Ta4VRe6Si (Amm2)

This crystal was built from V5Mn6Si (Cmmm) by replacing Mn by Re, then replacing 80% of the V by Ta in an ordered pattern.

Method
We optimised the atoms and lattice with plane-wave r2SCAN in VASP, keeping the symmetry. For comparison we relaxed it with PBEsol (VASP), the machine-learned potential PET-MAD-S 1.6 and N12 (VASP).

Computing times, on virtual CPUs of a shared Intel Xeon server
Method | k-points | One run
r2SCAN (VASP) | 8×8×5 | 2.8 min on 16 CPUs
PBEsol (VASP) | 8×8×5 | 3.5 min on 6 CPUs
N12 (VASP) | 8×8×5 | 3.4 min on 8 CPUs
PET-MAD-S 1.6 | n/a | under 1 s on 1 CPU
One run is the wall time to compute the 12-atom cell from scratch, at fixed geometry with those k-points, plus any analysis of its bands, orbitals and charges, which differs between methods.

N12 is a nonseparable gradient functional of the Minnesota family, fitted to molecules and solids. The density of states is a broadened average over interpolated bands, and can be 20% or more from the value at the Fermi level itself.

Properties
Property | r2SCAN | PBEsol | PET-MAD-S 1.6 | N12
Formation energy (eV/atom) | −0.392 | −0.322 | −0.379 | −0.324
Volume per atom (Å³) | 15.39 | 15.17 | 15.34 | 15.12
Bulk modulus (GPa) | n/a | n/a | 213 | n/a
Density of states within 0.4 eV of E_F (states/eV per atom) | 0.40 | 0.44 | n/a | 0.45

It has no band gap in r2SCAN, and the states at the Fermi level are mainly Re d.

Stability
At 0 K, PET-MAD-S 1.6 finds no imaginary vibration at the zone centre. Its r2SCAN energy of mixing from V5Re6Si and Ta5Re6Si in the Cmmm structure is +28 meV/atom.

Structure
The crystal is orthorhombic (Amm2). Its primitive cell in POSCAR format:
Ta4VRe6Si
1.0
2.2181 -6.648 0
2.2181 6.648 0
0 0 6.2617
Si Ta V Re
1 4 1 6
Direct
0.9996 0.0004 0.5
0.9991 0.0009 0
0.6674 0.3326 0
0.6645 0.3355 0.5
0.336 0.664 0.5
0.3335 0.6665 0
0.4981 0.5019 0.25
0.4981 0.5019 0.75
0.834 0.166 0.2476
0.1678 0.8322 0.7502
0.1678 0.8322 0.2498
0.834 0.166 0.7524